Relaxed structures: Ir3CdN

In Ir3CdN, every Cd atom was replaced by Mg, Mn, Zn or Hg. Each began in the structure of Ir3CdN, and the atoms and the lattice relaxed within its symmetry.

Ir3MnN (Pm-3m), held on the lattice of Ir3CdN, spin-polarized, relaxed in PBE (Quantum ESPRESSO):
{"group": "Pm-3m", "cell": {"a": 4.143}, "sites": [["Ir", "3c", 0, 0.5, 0.5], ["Mn", "1a", 0, 0, 0], ["N", "1b", 0.5, 0.5, 0.5]]}
